Relaxed structures from a DFT study of Ir on Si's site in Si2ON2 (Cmc21)

They can include metastable forms and reference structures, such as a clean host or a free molecule. Learned potentials proposed many of the starting structures, and made any amorphous part.

A periodic cell (IrN64O32Si63, charge +2, atomic moments summing to 0.8 μB), relaxed in r2SCAN:
160
Lattice="-8.8846 0 9.712 8.8846 0 9.712 -8.8846 11.0019 0" pbc="T T T"
N -6.369 7.559 0.757
Si -1.574 4.668 2.426
Si -6 7.405 2.441
Si -2.932 1.937 2.463
Si -7.317 10.145 2.483
O -8.896 9.873 2.622
O -4.431 7.097 2.677
N -1.958 0.698 3.169
N 1.944 0.682 3.167
N -2.517 3.442 3.187
N -6.942 6.184 3.188
N -6.378 8.922 3.194
Si -1.583 0.834 4.847
Si -6.016 3.591 4.843
Si 1.561 0.83 4.867
Si -2.873 3.589 4.864
Si -7.315 6.331 4.862
Si -1.569 6.334 4.853
Si -11.752 9.082 4.86
Si -5.998 9.074 4.877
O -0.007 1.158 5.071
O -4.448 3.904 5.12
O -8.881 6.662 5.112
O -4.433 9.416 5.109
N -6.375 2.063 5.6
N -2.497 2.074 5.611
N 2.49 2.072 5.602
N -6.951 4.812 5.614
N -1.942 4.826 5.608
N -6.376 7.564 5.616
N -2.502 7.568 5.609
N -10.824 10.326 5.603
N -6.942 10.319 5.601
Si -5.942 1.967 7.239
Si -2.825 1.924 7.288
Si 2.841 1.921 7.284
Si -7.339 4.673 7.278
Si -1.566 4.684 7.278
Si 1.565 4.671 7.282
Si -11.738 7.421 7.287
Si -6.009 7.414 7.29
Si -2.87 7.412 7.279
Si -10.446 10.171 7.276
Si -7.312 10.166 7.282
Si -1.603 10.18 7.291
O 4.412 1.605 7.515
O -8.895 4.315 7.544
O -0.001 4.353 7.527
O -4.44 7.085 7.537
O -8.879 9.83 7.516
O -4.411 1.607 7.554
N -6.839 0.627 7.994
N -1.92 0.678 8.04
N 1.929 0.675 8.037
N -6.403 3.411 8.048
N -2.469 3.431 8.039
N 2.474 3.426 8.037
N -10.817 6.179 8.043
N -6.942 6.167 8.043
N -1.937 6.185 8.042
N 1.949 6.176 8.039
N -11.37 8.934 8.036
N -6.382 8.927 8.034
N -2.493 8.922 8.04
Si -1.555 0.825 9.715
Si 1.577 0.826 9.715
Si 7.056 0.841 9.706
Si -2.806 3.585 9.712
Si 2.838 3.587 9.709
Si 5.949 3.62 9.705
Si -5.933 3.672 9.679
Si -10.459 6.321 9.717
Si -7.318 6.332 9.714
Si -1.56 6.34 9.712
Si 1.56 6.324 9.707
Si -14.826 9.007 9.668
Si -11.718 9.079 9.709
Si -6.018 9.075 9.708
Si -2.883 9.055 9.708
Ir -7.447 0.923 9.768
O -4.38 3.967 9.93
O 4.393 3.992 9.938
O -13.302 9.428 9.938
O 0.01 1.162 9.971
O -9.162 1.475 9.971
O -8.886 6.633 9.975
O 0.006 6.707 9.951
O -4.445 9.403 9.955
N -6.219 2.124 10.508
N -2.49 2.067 10.47
N 2.51 2.069 10.468
N 6.193 2.079 10.472
N -10.839 4.808 10.466
N -6.926 4.809 10.467
N -1.895 4.824 10.469
N 1.9 4.817 10.467
N -11.38 7.57 10.467
N -6.384 7.562 10.464
N -2.5 7.566 10.472
N -15.784 10.254 10.472
N -10.812 10.321 10.472
N -6.94 10.316 10.464
N -1.963 10.324 10.457
Si -2.823 1.925 12.15
Si 2.845 1.921 12.148
Si -7.314 4.671 12.144
Si -1.563 4.686 12.15
Si 1.557 4.677 12.146
Si -11.74 7.424 12.143
Si -6.011 7.416 12.136
Si -2.872 7.421 12.146
Si -10.439 10.168 12.144
Si -7.314 10.164 12.135
Si -1.604 10.187 12.139
Si -5.947 1.926 12.24
O -4.396 1.563 12.427
O -8.882 4.317 12.366
O -0.002 4.346 12.423
O -4.442 7.087 12.387
O -8.876 9.814 12.389
O 4.402 1.584 12.466
N -1.899 0.685 12.899
N 1.911 0.68 12.894
N -6.37 3.438 12.906
N -2.5 3.444 12.891
N 2.492 3.438 12.891
N -10.81 6.182 12.89
N -6.949 6.178 12.889
N -1.937 6.192 12.901
N -11.385 8.939 12.894
N -6.372 8.931 12.886
N -2.503 8.939 12.894
Si -1.561 0.831 14.578
Si 1.561 0.824 14.563
Si -6.01 3.594 14.589
Si -2.867 3.588 14.564
Si -7.319 6.33 14.561
Si -1.568 6.334 14.575
Si -11.747 9.077 14.567
Si -5.996 9.066 14.551
O -4.439 3.908 14.824
O -8.883 6.664 14.82
O -4.439 9.414 14.825
O 0.006 1.161 14.869
N -2.505 2.071 15.312
N -6.948 4.824 15.323
N -1.939 4.821 15.325
N -6.373 7.561 15.311
N -2.497 7.574 15.326
N -10.815 10.317 15.328
N -6.952 10.301 15.312
Si -2.915 1.948 16.97
Si -1.581 4.668 16.999
Si -5.994 7.381 16.972
Si -7.324 10.087 16.956
O -4.428 7.093 17.249
O -8.89 9.952 17.312
N -2.03 0.681 17.745
N -6.387 8.899 17.736
N -2.532 3.439 17.752

A periodic cell (IrN64O32Si63, charge -4, atomic moments summing to 0.7 μB), relaxed in r2SCAN:
160
Lattice="-8.8846 0 9.712 8.8846 0 9.712 -8.8846 11.0019 0" pbc="T T T"
N -6.315 7.531 0.742
O -0.421 0.867 1.696
Si -10.201 10.449 2.314
Si -2.857 1.906 2.394
Si -1.559 4.665 2.416
Si -5.997 7.45 2.424
Si -7.318 10.191 2.419
O -4.427 7.071 2.689
O -8.824 9.742 2.921
N 2.038 0.668 3.213
N -2.473 3.431 3.177
N -6.933 6.205 3.184
N -6.332 8.938 3.197
N -2.186 0.63 3.306
Si 1.56 0.83 4.824
Si -5.994 3.599 4.85
Si -2.85 3.581 4.843
Si -1.558 6.333 4.849
Si -11.71 9.119 4.781
Si -1.621 0.824 4.867
Si -7.309 6.343 4.856
Si -6.019 9.093 4.855
O -0.025 1.142 5.059
O -4.419 3.957 5.063
O -8.884 6.65 5.105
O -4.443 9.39 5.146
N -6.336 2.098 5.578
N -2.486 2.101 5.646
N 2.446 2.085 5.631
N -6.925 4.84 5.609
N -1.925 4.826 5.607
N -6.399 7.585 5.622
N -2.495 7.565 5.601
N -6.945 10.332 5.628
N -10.837 10.33 5.658
Si -6.058 1.932 7.306
Si -2.893 1.942 7.299
Si 2.848 1.941 7.285
Si -7.291 4.678 7.292
Si -1.567 4.677 7.283
Si 1.583 4.701 7.286
Si -11.756 7.446 7.27
Si -6.026 7.432 7.288
Si -2.873 7.428 7.282
Si -10.472 10.187 7.307
Si -7.323 10.189 7.288
Si -1.586 10.183 7.284
O -4.455 1.625 7.526
O 4.417 1.644 7.505
O -8.882 4.39 7.497
O 0.01 4.368 7.523
O -4.452 7.09 7.506
O -8.894 9.874 7.569
N -7.079 0.761 7.873
N 2.482 3.449 8.048
N -6.332 3.485 8.024
N -10.839 6.195 8.035
N -6.958 6.207 8.043
N -1.941 6.184 8.033
N 1.953 6.204 8.036
N -6.405 8.942 8.044
N -2.529 8.925 8.02
N -1.968 0.695 8.062
N 1.924 0.698 8.051
N -2.464 3.435 8.055
N -11.378 8.937 8.06
Si 1.544 0.842 9.721
Si 7.56 0.801 9.745
Si -1.618 0.851 9.732
Ir -8.032 0.999 9.709
Si 6.021 3.533 9.709
Si -5.943 3.559 9.726
Si -2.87 3.63 9.718
Si 2.868 3.593 9.716
Si -10.469 6.325 9.71
Si -7.312 6.313 9.723
Si -1.564 6.351 9.711
Si 1.594 6.351 9.715
Si -14.963 9.127 9.733
Si -11.787 9.085 9.722
Si -6.033 9.083 9.717
Si -2.871 9.094 9.711
O 4.438 3.924 9.938
O -4.39 4.138 9.859
O 0.015 6.68 9.94
O -13.347 9.395 9.946
O -4.469 9.39 9.937
O -0.034 1.163 9.972
O -8.893 6.653 9.953
N 6.362 2.042 10.428
N -2.524 7.555 10.443
N -1.973 10.289 10.435
N -6.052 2.106 10.477
N -2.545 2.099 10.485
N 2.462 2.088 10.467
N -10.84 4.819 10.461
N -6.919 4.822 10.466
N -1.875 4.824 10.464
N 1.924 4.823 10.465
N -11.379 7.578 10.474
N -6.4 7.574 10.47
N -15.92 10.211 10.506
N -10.854 10.334 10.481
N -6.965 10.331 10.469
Si -5.961 1.912 12.101
Si 2.852 1.951 12.142
Si -7.281 4.659 12.131
Si -1.566 4.705 12.147
Si 1.573 4.703 12.143
Si -11.751 7.423 12.144
Si -5.984 7.432 12.137
Si -2.819 7.518 12.142
Si -10.461 10.188 12.15
Si -2.879 1.947 12.174
Si -7.311 10.185 12.154
O 4.419 1.691 12.348
O -8.868 4.402 12.386
O 0.005 4.376 12.408
O -4.409 7.145 12.381
O -8.888 9.837 12.375
O -4.399 1.619 12.585
N -1.903 0.709 12.883
N 1.934 0.7 12.894
N -6.395 3.426 12.917
N -2.483 3.464 12.905
N 2.49 3.466 12.89
N -10.813 6.188 12.889
N -6.904 6.186 12.894
N -1.938 6.209 12.889
N -11.396 8.942 12.894
N -6.38 8.94 12.885
N -2.41 8.991 12.861
Si -1.559 0.838 14.574
Si 1.599 0.84 14.6
Si -6.029 3.572 14.567
Si -2.876 3.587 14.578
Si -7.285 6.34 14.561
Si -1.578 6.356 14.561
Si -11.758 9.088 14.575
Si -5.995 9.1 14.564
O 0.014 1.17 14.8
O -4.453 3.903 14.826
O -8.867 6.659 14.794
O -4.416 9.4 14.78
N -2.495 2.079 15.317
N -6.931 4.834 15.331
N -1.959 4.844 15.32
N -6.369 7.58 15.316
N -2.486 7.601 15.319
N -10.844 10.331 15.296
N -6.933 10.314 15.297
Si -2.863 1.897 17.008
Si -1.58 4.676 16.993
Si -6.025 7.478 17.002
Si -7.369 10.231 17.013
O -8.92 9.723 17.071
O -4.446 7.127 17.228
N -2.01 0.647 17.728
N -2.509 3.44 17.735
N -6.407 8.966 17.75

A periodic cell (IrN32O16Si31, charge -1), relaxed in r2SCAN:
80
Lattice="8.8846 -5.5009 0 -8.8846 -5.5009 0 0 -5.5009 -9.712" pbc="T T T"
Si -3 -12.852 -9.669
Si -1.544 -10.16 -9.662
Si -2.867 -7.403 -9.67
O 4.423 -12.643 -9.539
O -4.554 -12.423 -9.526
Si 7.169 -10.053 -9.523
O 0.043 -9.889 -9.434
N 2.509 -14.508 -8.979
N 1.936 -11.764 -8.982
N 2.581 -9.015 -8.982
N 1.741 -6.373 -9
N -1.992 -11.661 -8.915
N 6.842 -11.629 -8.883
N -2.45 -8.902 -8.906
N 6.049 -8.892 -8.912
O -0.358 -15.013 -8.832
Si 1.565 -11.904 -7.308
Si -1.579 -11.818 -7.252
Si -6.032 -9.166 -7.336
Si 2.828 -9.112 -7.283
Si 1.485 -6.359 -7.327
Si -2.873 -9.07 -7.242
Si 5.913 -9.025 -7.202
Si -1.638 -6.28 -7.227
O -0.016 -12.177 -7.039
O -4.439 -9.438 -7.038
O -0.081 -6.613 -6.943
O 4.373 -9.373 -6.844
N 2.497 -13.147 -6.562
N 1.916 -10.38 -6.565
N 2.421 -7.604 -6.558
N -2.515 -13.027 -6.473
N -6.927 -10.395 -6.545
N -1.924 -10.298 -6.479
N 6.841 -10.285 -6.469
N -2.537 -7.555 -6.48
Si 1.607 -10.239 -4.875
Si -6.028 -7.519 -4.897
Si 2.877 -7.473 -4.903
Si 1.579 -4.758 -4.884
Si -1.53 -10.132 -4.809
Si -2.886 -7.404 -4.808
Si 6.038 -7.358 -4.792
Si -1.577 -4.643 -4.832
O 0.05 -9.835 -4.585
O -4.472 -7.152 -4.579
O 4.443 -7.078 -4.616
O 0.014 -4.399 -4.631
N 1.881 -11.806 -4.192
N 2.601 -9.008 -4.174
N -6.361 -9.035 -4.132
N 6.5 -8.846 -4.052
N 1.92 -6.271 -4.118
N -2.002 -6.132 -4.052
N -1.929 -11.615 -4.006
N -2.439 -8.888 -4.036
Si 2.995 -9.138 -2.493
Si -7.193 -6.381 -2.484
Si 2.881 -3.682 -2.455
Si -2.856 -9.045 -2.369
Si 1.552 -6.42 -2.447
Si -1.598 -6.308 -2.388
Si -2.733 -3.492 -2.387
Si 7.38 -6.219 -2.325
O -4.418 -9.461 -2.2
O 4.581 -9.219 -2.209
O -0.034 -6.701 -2.192
O 0.089 -11.948 -2.081
N 2.347 -10.509 -1.841
N -6.43 -7.71 -1.708
N 2.444 -7.681 -1.705
N 1.963 -4.921 -1.688
N -2.556 -7.519 -1.619
N 6.527 -7.512 -1.597
N -1.886 -4.783 -1.631
N -1.907 -10.226 -1.542
Ir 1.189 -10.186 -0.207
Si 2.847 -7.531 -0.031
Si 1.614 -4.744 -0.008
Si 2.803 -1.956 -0.039

A periodic cell (IrN64O32Si63, charge -1), relaxed in r2SCAN:
160
Lattice="-8.8846 0 9.712 8.8846 0 9.712 -8.8846 11.0019 0" pbc="T T T"
N -6.327 7.49 0.735
Si -1.58 4.679 2.438
Si -6.01 7.401 2.419
Si -7.342 10.15 2.391
Si -2.962 1.954 2.474
Si -10.48 10.214 2.452
O -4.433 7.105 2.705
O -8.919 9.878 2.73
N 1.969 0.625 3.181
N -2.019 0.705 3.209
N -2.524 3.461 3.198
N -6.942 6.159 3.173
N -6.41 8.9 3.175
Si 1.583 0.781 4.836
Si -6.011 3.549 4.835
Si -6.01 9.052 4.84
Si -1.572 0.849 4.855
Si -2.866 3.611 4.874
Si -7.303 6.299 4.851
Si -1.559 6.354 4.865
Si -11.763 9.099 4.87
O 0.013 1.118 5.08
O -4.446 3.918 5.095
O -8.871 6.644 5.112
O -4.439 9.406 5.111
N -6.321 2.02 5.558
N 2.508 2.02 5.604
N -2.421 2.125 5.627
N -6.956 4.778 5.596
N -1.954 4.86 5.631
N -6.354 7.53 5.599
N -2.462 7.604 5.634
N -6.945 10.277 5.609
N -10.855 10.351 5.628
Si -5.923 1.88 7.239
Si 2.875 1.88 7.276
Si -2.774 1.978 7.296
Si -7.32 4.626 7.27
Si 1.582 4.63 7.265
Si -10.473 4.687 7.31
Si -1.554 4.714 7.297
Si -11.738 7.436 7.296
Si -5.999 7.393 7.276
Si -2.838 7.463 7.304
Si -7.316 10.139 7.277
Si -10.459 10.19 7.293
O 4.451 1.574 7.529
O -4.338 1.751 7.499
O -8.902 4.338 7.529
O 0.009 4.355 7.511
O -4.413 7.13 7.539
O -8.891 9.83 7.521
N -6.589 0.512 7.888
N 1.95 0.642 8.039
N -6.424 3.364 8.011
N 2.477 3.378 8.031
N -6.923 6.141 8.02
N 1.972 6.119 8.028
N -6.398 8.896 8.032
N -1.898 0.705 8.056
N -2.424 3.469 8.077
N -10.81 6.205 8.058
N -1.921 6.218 8.058
N -11.385 8.95 8.051
N -2.452 8.97 8.068
Ir -7.699 0.806 9.562
Si -1.558 0.846 9.736
Si 1.589 0.798 9.714
Si -6.036 3.51 9.688
Si -2.871 3.596 9.727
Si 2.828 3.567 9.707
Si 5.909 3.632 9.736
Si -10.455 6.337 9.734
Si -7.305 6.287 9.695
Si 1.578 6.295 9.697
Si -1.563 6.352 9.735
Si -14.904 9.021 9.674
Si -6.019 9.045 9.701
Si -11.76 9.093 9.724
Si -2.865 9.102 9.734
Si 7.191 0.945 9.864
O -4.456 3.891 9.913
O 4.356 4.069 9.925
O -13.336 9.389 9.933
O -4.451 9.387 9.936
O 0.022 1.147 9.984
O -8.874 6.635 9.959
O 0.015 6.673 9.951
N -6.949 4.781 10.442
N -6.372 7.528 10.444
N -15.904 10.152 10.437
N 2.536 2.036 10.463
N -6.412 2.053 10.472
N -2.477 2.092 10.492
N 6.054 2.092 10.48
N -10.862 4.829 10.485
N 1.849 4.767 10.453
N -1.965 4.85 10.495
N -11.369 7.59 10.491
N -2.48 7.596 10.488
N -10.844 10.342 10.487
N -6.949 10.282 10.459
N -1.993 10.36 10.501
O -9.25 1.527 10.589
Si -6.04 1.872 12.107
Si -7.315 4.62 12.115
Si 1.534 4.658 12.136
Si -6.009 7.378 12.115
Si -7.322 10.137 12.133
Si -2.88 1.929 12.16
Si 2.834 1.904 12.156
Si -1.598 4.688 12.166
Si -11.75 7.443 12.165
Si -2.866 7.442 12.157
Si -10.462 10.187 12.159
O -4.447 1.591 12.386
O -0.033 4.346 12.42
O -8.895 4.356 12.392
O -4.434 7.075 12.373
O -8.896 9.816 12.377
O 4.379 1.604 12.541
N -1.933 0.698 12.926
N 1.902 0.652 12.877
N -6.394 3.39 12.891
N -2.519 3.443 12.92
N 2.462 3.422 12.88
N -6.93 6.135 12.869
N -10.817 6.201 12.907
N -1.943 6.203 12.918
N -6.382 8.889 12.861
N -11.384 8.956 12.927
N -2.518 8.953 12.91
Si -7.299 6.277 14.541
Si -6.02 9.018 14.535
Si 1.584 0.783 14.569
Si -1.55 0.851 14.602
Si -6.019 3.529 14.554
Si -2.876 3.587 14.596
Si -1.565 6.344 14.588
Si -11.738 9.113 14.606
O 0.024 1.17 14.839
O -4.454 3.877 14.834
O -8.862 6.646 14.806
O -4.461 9.388 14.818
N -7.012 10.217 15.245
N -6.949 4.769 15.304
N -1.964 4.842 15.347
N -6.343 7.494 15.287
N -2.474 7.597 15.339
N -2.472 2.091 15.365
N -10.809 10.353 15.386
Si -2.863 1.947 17.04
Si -5.991 7.348 16.967
Si -7.218 10.126 16.957
Si -10.412 10.245 17.073
O -4.414 7.054 17.225
O -8.822 10.004 17.348
N -6.399 8.82 17.718
N -1.912 0.752 17.847
N -2.547 3.473 17.782

A periodic cell (IrN32O16Si31, charge -3, atomic moments summing to 1.6 μB), relaxed in r2SCAN:
80
Lattice="8.8846 -5.5009 0 -8.8846 -5.5009 0 0 -5.5009 -9.712" pbc="T T T"
Si -2.851 -12.965 -9.71
Si 2.895 -12.987 -9.7
Si -1.566 -10.168 -9.708
Si 1.61 -10.228 -9.7
Si -2.839 -7.351 -9.708
Ir 0.963 -15.709 -9.472
O -4.425 -12.612 -9.5
O 4.466 -12.524 -9.534
O 0.025 -9.87 -9.481
N -1.96 -11.676 -8.957
N 1.948 -11.731 -8.951
N 6.964 -11.637 -8.961
N 2.59 -9.034 -8.962
N 6.29 -8.981 -8.958
N -2.479 -8.909 -8.96
N -6.227 -8.928 -8.923
N 1.925 -6.408 -8.922
Si 1.591 -11.889 -7.285
Si -1.563 -11.843 -7.298
Si -5.969 -9.119 -7.305
Si -2.842 -9.063 -7.285
Si 2.867 -9.11 -7.266
Si 5.997 -9.099 -7.302
Si -1.542 -6.299 -7.32
Si 1.554 -6.337 -7.316
O 0.004 -12.17 -7.032
O -4.387 -9.405 -6.953
O 4.438 -9.407 -6.943
O -0.007 -6.667 -6.909
N -2.491 -13.078 -6.536
N 2.492 -13.125 -6.505
N -6.837 -10.382 -6.494
N 1.961 -10.377 -6.523
N -1.909 -10.32 -6.543
N 6.938 -10.312 -6.519
N -2.475 -7.552 -6.537
N 2.459 -7.624 -6.503
Si -1.55 -10.185 -4.864
Si -6.015 -7.48 -4.852
Si 2.869 -7.484 -4.855
Si -2.855 -7.429 -4.871
Si 6.026 -7.433 -4.864
Si -1.555 -4.68 -4.861
Si 1.616 -4.736 -4.86
Si 1.607 -10.232 -4.836
O 0.025 -9.889 -4.627
O -4.435 -7.146 -4.619
O 4.45 -7.134 -4.627
O 0.031 -4.396 -4.635
N 1.945 -11.759 -4.12
N -1.955 -11.683 -4.112
N -6.365 -8.992 -4.092
N 2.526 -8.984 -4.096
N -2.46 -8.931 -4.116
N 6.426 -8.93 -4.091
N -1.967 -6.174 -4.097
N 1.971 -6.233 -4.083
Si 2.829 -9.158 -2.38
Si -2.826 -9.103 -2.431
Si -7.304 -6.365 -2.413
Si 1.592 -6.382 -2.415
Si -1.583 -6.332 -2.425
Si 7.343 -6.33 -2.427
Si -2.871 -3.566 -2.416
Si 2.895 -3.63 -2.424
O 0.005 -12.298 -2.297
O -4.407 -9.451 -2.223
O 4.45 -9.399 -2.202
O -0.003 -6.602 -2.249
N 1.918 -10.391 -1.761
N -1.891 -10.325 -1.706
N -6.372 -7.641 -1.682
N -2.524 -7.566 -1.696
N 2.506 -7.607 -1.672
N 6.404 -7.565 -1.674
N 1.979 -4.872 -1.663
N -1.945 -4.818 -1.667
O -0.278 -8.63 -0.225
Si -1.295 -9.965 -0.048
Si 2.889 -1.981 -0.006

A periodic cell (IrN32O16Si31, charge -2, atomic moments summing to 0.8 μB), relaxed in r2SCAN:
80
Lattice="8.8846 -5.5009 0 -8.8846 -5.5009 0 0 -5.5009 -9.712" pbc="T T T"
Ir 1.017 -15.631 -9.655
Si 2.91 -12.945 -9.699
Si 1.608 -10.203 -9.709
O -0.299 -14.169 -9.599
O -4.444 -12.561 -9.523
O 4.483 -12.493 -9.526
O 0.026 -9.853 -9.488
N -1.968 -11.656 -8.97
N 1.955 -11.701 -8.954
N 7.005 -11.597 -8.98
N 2.576 -8.999 -8.963
N 6.218 -8.973 -8.986
N -2.467 -8.876 -8.972
N 1.927 -6.332 -8.964
N 2.636 -14.394 -8.931
Si 1.584 -11.873 -7.29
Si -1.568 -11.822 -7.309
Si -5.969 -9.098 -7.312
Si 2.868 -9.109 -7.273
Si 5.978 -9.075 -7.313
Si -2.837 -9.041 -7.298
Si -1.536 -6.274 -7.319
Si 1.597 -6.344 -7.328
O -0.002 -12.154 -7.041
O -4.387 -9.38 -6.974
O 0.015 -6.609 -6.978
O 4.431 -9.413 -6.938
N -2.509 -13.054 -6.552
N -1.905 -10.295 -6.556
N -2.466 -7.525 -6.554
N 2.49 -13.107 -6.511
N -6.861 -10.361 -6.53
N 1.953 -10.361 -6.523
N 6.95 -10.278 -6.541
N 2.471 -7.614 -6.512
Si -1.551 -10.162 -4.878
Si -6.001 -7.466 -4.862
Si 2.865 -7.475 -4.852
Si -2.846 -7.401 -4.883
Si 6.019 -7.411 -4.875
Si 1.611 -4.717 -4.879
Si -1.551 -4.649 -4.874
Si 1.603 -10.221 -4.841
O 0.025 -9.883 -4.617
O -4.425 -7.12 -4.632
O 4.441 -7.125 -4.623
O 0.034 -4.366 -4.643
N -1.966 -11.656 -4.122
N 1.964 -11.74 -4.114
N -6.352 -8.984 -4.11
N 2.515 -8.977 -4.081
N -2.453 -8.902 -4.13
N 6.428 -8.904 -4.103
N 1.957 -6.221 -4.098
N -1.951 -6.149 -4.111
Si -2.829 -9.07 -2.451
Si 2.853 -9.143 -2.376
Si -7.297 -6.396 -2.431
Si 1.589 -6.373 -2.424
Si -1.576 -6.309 -2.435
Si 7.343 -6.302 -2.446
Si 2.902 -3.636 -2.439
Si -2.857 -3.543 -2.428
O 0.004 -12.264 -2.3
O -4.399 -9.447 -2.233
O 4.463 -9.387 -2.201
O -0.002 -6.631 -2.224
N 1.968 -10.431 -1.722
N -1.866 -10.278 -1.718
N -6.378 -7.654 -1.69
N 2.503 -7.602 -1.669
N -2.512 -7.547 -1.697
N 6.405 -7.532 -1.686
N 1.981 -4.869 -1.672
N -1.929 -4.792 -1.681
Si -1.376 -9.977 -0.045
Si -2.881 -7.433 -0.007
Si -1.562 -4.648 -0.005
Si 2.878 -1.955 -0.017
Si -2.824 -1.826 -0.009

A periodic cell (IrN32O16Si31, charge +2, net moment 1 μB), relaxed in HSE06:
80
Lattice="8.8846 -5.5009 0 -8.8846 -5.5009 0 0 -5.5009 -9.712" pbc="T T T"
Ir 1.452 -15.564 -9.665
O -0.245 -15.037 -9.488
O -4.468 -12.505 -9.512
O 4.51 -12.542 -9.517
O 0.012 -9.865 -9.453
N -6.929 -11.72 -8.968
N -1.944 -11.693 -8.954
N 1.971 -11.693 -8.959
N 6.962 -11.673 -8.966
N -2.476 -8.94 -8.955
N 2.507 -8.94 -8.961
N 6.214 -8.921 -8.952
N 2.669 -14.389 -8.925
Si -1.557 -11.842 -7.284
Si 1.571 -11.841 -7.285
Si -2.813 -9.086 -7.276
Si 2.857 -9.097 -7.275
Si 5.964 -9.063 -7.252
Si -1.591 -6.31 -7.281
Si -5.932 -9.08 -7.189
Si 1.558 -6.348 -7.232
O 0.012 -12.212 -7.069
O -0.008 -6.629 -7.074
O -4.385 -9.439 -7.003
O 4.409 -9.414 -6.969
N -6.933 -10.318 -6.553
N -2.509 -13.06 -6.526
N 2.527 -13.065 -6.527
N -1.884 -10.321 -6.531
N 1.914 -10.327 -6.534
N 6.925 -10.305 -6.542
N -2.491 -7.563 -6.537
N 2.494 -7.577 -6.532
Si -1.554 -10.169 -4.852
Si 1.563 -10.171 -4.861
Si -5.99 -7.421 -4.852
Si -2.861 -7.415 -4.863
Si 2.889 -7.414 -4.862
Si 6.022 -7.416 -4.851
Si -1.579 -4.668 -4.867
Si 1.556 -4.672 -4.862
O 0.012 -9.839 -4.562
O -4.432 -7.095 -4.6
O 4.449 -7.091 -4.598
O -0.004 -4.344 -4.643
N -1.928 -11.681 -4.102
N 1.947 -11.687 -4.106
N -6.396 -8.936 -4.122
N -2.495 -8.929 -4.116
N 2.515 -8.936 -4.115
N 6.396 -8.928 -4.104
N -1.941 -6.176 -4.109
N 1.942 -6.185 -4.116
Si -2.902 -9.059 -2.459
Si 2.954 -9.034 -2.477
Si -7.327 -6.41 -2.47
Si 2.858 -3.623 -2.459
Si -1.572 -6.342 -2.439
Si 1.546 -6.345 -2.449
Si 7.293 -6.314 -2.432
Si -2.82 -3.591 -2.434
O -4.463 -9.397 -2.198
O 4.48 -9.395 -2.162
O -0.006 -6.701 -2.195
O -0.001 -12.025 -2.121
N 2.056 -10.375 -1.694
N -2.032 -10.326 -1.68
N -6.424 -7.617 -1.689
N -2.513 -7.57 -1.678
N 2.483 -7.596 -1.67
N 6.444 -7.592 -1.674
N 1.942 -4.852 -1.68
N -1.92 -4.835 -1.673
Si 2.911 -1.985 -0.052
Si -2.899 -7.388 -0.014
Si 2.957 -7.333 -0.043
Si -1.558 -4.69 0
Si 1.567 -4.687 -0.01
Si 7.075 -4.654 -0.013
Si -2.812 -1.943 -0.012

A periodic cell (IrN32O16Si31, charge +1), relaxed in HSE06:
80
Lattice="8.8846 -5.5009 0 -8.8846 -5.5009 0 0 -5.5009 -9.712" pbc="T T T"
Ir 1.393 -15.529 -9.709
Si 7.076 -10.129 -9.71
O -4.503 -12.486 -9.529
O 4.503 -12.543 -9.526
O 0.014 -9.876 -9.452
O -0.292 -14.991 -9.411
N -6.998 -11.737 -8.975
N -1.966 -11.685 -8.957
N 1.971 -11.695 -8.961
N 6.953 -11.658 -8.959
N -2.469 -8.926 -8.954
N 2.514 -8.942 -8.963
N 6.163 -8.912 -8.955
N 2.668 -14.403 -8.932
Si -1.561 -11.834 -7.29
Si 1.574 -11.849 -7.289
Si -2.813 -9.074 -7.275
Si 2.847 -9.09 -7.277
Si 5.947 -9.052 -7.252
Si -1.58 -6.295 -7.278
Si 1.565 -6.338 -7.269
Si -5.932 -9.096 -7.221
O 0.007 -12.206 -7.079
O -4.376 -9.428 -6.989
O -0.009 -6.606 -7.028
O 4.399 -9.406 -6.945
N 2.523 -13.079 -6.536
N -2.513 -13.048 -6.528
N -6.911 -10.329 -6.546
N -1.879 -10.311 -6.532
N 1.915 -10.334 -6.538
N 6.916 -10.29 -6.542
N -2.486 -7.552 -6.536
N 2.479 -7.579 -6.531
Si -1.544 -10.158 -4.854
Si 1.578 -10.179 -4.859
Si -5.999 -7.436 -4.861
Si -2.863 -7.408 -4.864
Si 2.885 -7.425 -4.867
Si 6.024 -7.401 -4.851
Si -1.572 -4.658 -4.87
Si 1.57 -4.688 -4.869
O 0.022 -9.836 -4.572
O -4.436 -7.106 -4.609
O 4.449 -7.086 -4.609
O 0.005 -4.357 -4.65
N -1.929 -11.664 -4.097
N 1.946 -11.701 -4.119
N -6.391 -8.95 -4.124
N -2.48 -8.916 -4.113
N 2.533 -8.945 -4.12
N 6.421 -8.907 -4.105
N -1.953 -6.161 -4.108
N 1.944 -6.197 -4.11
Si -2.901 -9.053 -2.457
Si 2.947 -9.067 -2.466
Si -7.293 -6.378 -2.458
Si 2.853 -3.624 -2.455
Si 1.552 -6.359 -2.443
Si -1.577 -6.333 -2.437
Si 7.315 -6.294 -2.426
Si -2.805 -3.566 -2.435
O -4.461 -9.405 -2.215
O 4.504 -9.35 -2.183
O -0.012 -6.699 -2.201
O 0.015 -12.012 -2.137
N 2.112 -10.396 -1.719
N -2.021 -10.309 -1.672
N -6.437 -7.636 -1.693
N -2.528 -7.557 -1.678
N 2.479 -7.606 -1.669
N 6.465 -7.573 -1.668
N 1.944 -4.862 -1.679
N -1.914 -4.821 -1.674
Si -2.941 -7.376 -0.015
Si 2.944 -7.363 -0.034
Si -1.558 -4.683 0
Si 1.578 -4.688 -0.006
Si -2.816 -1.927 -0.01
Si 2.853 -1.947 -0.043
